Relaxed structures: CdCN2

The amount of V in CdCN2 was varied, by putting it in place of one Cd atom in cells of 64, 32 and 16 atoms. In each cell the atoms and the lattice relaxed.

CdCN2 (R-3m), relaxed in PBEsol+U (Quantum ESPRESSO):
{"group": "R-3m", "cell": {"a": 3.534, "c": 14.525}, "sites": [["C", "3b", 0, 0, 0.5], ["Cd", "3a", 0, 0, 0], ["N", "6c", 0, 0, 0.415]]}

V substituting for Cd in CdCN2 (R-3m), 6.25% V, spin-polarized, relaxed in HSE06 (our DFT code):
{"group": "R-3m", "cell": {"a": 14.206, "c": 14.474}, "sites": [["C", "3b", 0, 0, 0.5], ["C", "9d", 0, 0.5, 0.5], ["C", "18g", 0, 0.2508, 0.5], ["C", "18h", 0.0806, 0.1612, 0.1652], ["Cd", "9e", 0, 0.5, 0], ["Cd", "18f", 0, 0.247, 0], ["Cd", "18h", 0.0835, 0.1669, 0.667], ["N", "6c", 0, 0, 0.4155], ["N", "18h", 0.0012, 0.5006, 0.5845], ["N", "18h", 0.0777, 0.1553, 0.0809], ["N", "18h", 0.0832, 0.1664, 0.2497], ["N", "36i", 0.001, 0.2514, 0.5845], ["V", "3a", 0, 0, 0]]}

V substituting for Cd in CdCN2 (R-3m), 6.25% V, spin-polarized, relaxed in PBEsol (our DFT code):
{"group": "R-3m", "cell": {"a": 14.017, "c": 14.482}, "sites": [["C", "3b", 0, 0, 0.5], ["C", "9d", 0, 0.5, 0.5], ["C", "18g", 0, 0.2511, 0.5], ["C", "18h", 0.0795, 0.159, 0.1648], ["Cd", "9e", 0, 0.5, 0], ["Cd", "18f", 0, 0.2464, 0], ["Cd", "18h", 0.0835, 0.167, 0.667], ["N", "6c", 0, 0, 0.4148], ["N", "18h", 0.0017, 0.5008, 0.5852], ["N", "18h", 0.0754, 0.1507, 0.0797], ["N", "18h", 0.0832, 0.1664, 0.2497], ["N", "36i", 0.0011, 0.2518, 0.5852], ["V", "3a", 0, 0, 0]]}

V substituting for Cd in CdCN2 (R-3m), 6.25% V, spin-polarized, relaxed in r2SCAN (our DFT code):
{"group": "R-3m", "cell": {"a": 14.114, "c": 14.531}, "sites": [["C", "3b", 0, 0, 0.5], ["C", "9d", 0, 0.5, 0.5], ["C", "18g", 0, 0.2509, 0.5], ["C", "18h", 0.0804, 0.1608, 0.1652], ["Cd", "9e", 0, 0.5, 0], ["Cd", "18f", 0, 0.2468, 0], ["Cd", "18h", 0.0835, 0.1669, 0.6671], ["N", "6c", 0, 0, 0.4155], ["N", "18h", 0.0012, 0.5006, 0.5844], ["N", "18h", 0.0771, 0.1542, 0.0808], ["N", "18h", 0.0833, 0.1666, 0.2495], ["N", "36i", 0.0011, 0.2516, 0.5845], ["V", "3a", 0, 0, 0]]}

V substituting for Cd in CdCN2 (R-3m), 12.5% V, spin-polarized, relaxed in HSE06 (our DFT code):
{"group": "R-3m", "cell": {"a": 7.071, "c": 28.901}, "sites": [["C", "6c", 0, 0, 0.251], ["C", "18h", 0.0097, 0.5049, 0.7493], ["Cd", "3b", 0, 0, 0.5], ["Cd", "9d", 0, 0.5, 0.5], ["Cd", "9e", 0, 0.5, 0], ["N", "6c", 0, 0, 0.2088], ["N", "6c", 0, 0, 0.2934], ["N", "18h", 0.0008, 0.5004, 0.7916], ["N", "18h", 0.0195, 0.5097, 0.7071], ["V", "3a", 0, 0, 0]]}

V substituting for Cd in CdCN2 (R-3m), 12.5% V, spin-polarized, relaxed in PBEsol (our DFT code):
{"group": "R-3m", "cell": {"a": 6.97, "c": 28.92}, "sites": [["C", "6c", 0, 0, 0.2514], ["C", "18h", 0.0138, 0.5069, 0.7492], ["Cd", "3b", 0, 0, 0.5], ["Cd", "9d", 0, 0.5, 0.5], ["Cd", "9e", 0, 0.5, 0], ["N", "6c", 0, 0, 0.209], ["N", "6c", 0, 0, 0.2942], ["N", "18h", 0.0006, 0.5003, 0.7918], ["N", "18h", 0.028, 0.514, 0.7066], ["V", "3a", 0, 0, 0]]}

V substituting for Cd in CdCN2 (R-3m), 12.5% V, spin-polarized, relaxed in r2SCAN (our DFT code):
{"group": "R-3m", "cell": {"a": 7.024, "c": 29.017}, "sites": [["C", "6c", 0, 0, 0.2509], ["C", "18h", 0.0102, 0.5051, 0.7492], ["Cd", "3b", 0, 0, 0.5], ["Cd", "9d", 0, 0.5, 0.5], ["Cd", "9e", 0, 0.5, 0], ["N", "6c", 0, 0, 0.2087], ["N", "6c", 0, 0, 0.2933], ["N", "18h", 0.0004, 0.5002, 0.7915], ["N", "18h", 0.021, 0.5105, 0.707], ["V", "3a", 0, 0, 0]]}

V substituting for Cd in CdCN2 (R-3m), 25% V, spin-polarized, relaxed in HSE06 (our DFT code):
{"group": "R-3m", "cell": {"a": 6.997, "c": 14.413}, "sites": [["C", "3b", 0, 0, 0.5], ["C", "9d", 0, 0.5, 0.5], ["Cd", "9e", 0, 0.5, 0], ["N", "6c", 0, 0, 0.4153], ["N", "18h", 0.019, 0.5095, 0.5845], ["V", "3a", 0, 0, 0]]}

V substituting for Cd in CdCN2 (R-3m), 25% V, spin-polarized, relaxed in PBEsol (our DFT code):
{"group": "R-3m", "cell": {"a": 6.865, "c": 14.446}, "sites": [["C", "3b", 0, 0, 0.5], ["C", "9d", 0, 0.5, 0.5], ["Cd", "9e", 0, 0.5, 0], ["N", "6c", 0, 0, 0.4147], ["N", "18h", 0.029, 0.5145, 0.5847], ["V", "3a", 0, 0, 0]]}

V substituting for Cd in CdCN2 (R-3m), 25% V, spin-polarized, relaxed in r2SCAN (our DFT code):
{"group": "R-3m", "cell": {"a": 6.947, "c": 14.475}, "sites": [["C", "3b", 0, 0, 0.5], ["C", "9d", 0, 0.5, 0.5], ["Cd", "9e", 0, 0.5, 0], ["N", "6c", 0, 0, 0.4154], ["N", "18h", 0.021, 0.5105, 0.5844], ["V", "3a", 0, 0, 0]]}

V substituting for Cd in CdCN2 (R-3m), 25% V, spin-polarized, relaxed in PBEsol+U (Quantum ESPRESSO):
{"group": "R-3m", "cell": {"a": 6.958, "c": 14.479}, "sites": [["C", "3b", 0, 0, 0.5], ["C", "9d", 0, 0.5, 0.5], ["Cd", "9e", 0, 0.5, 0], ["N", "6c", 0, 0, 0.4148], ["N", "18h", 0.0158, 0.5079, 0.585], ["V", "3a", 0, 0, 0]]}
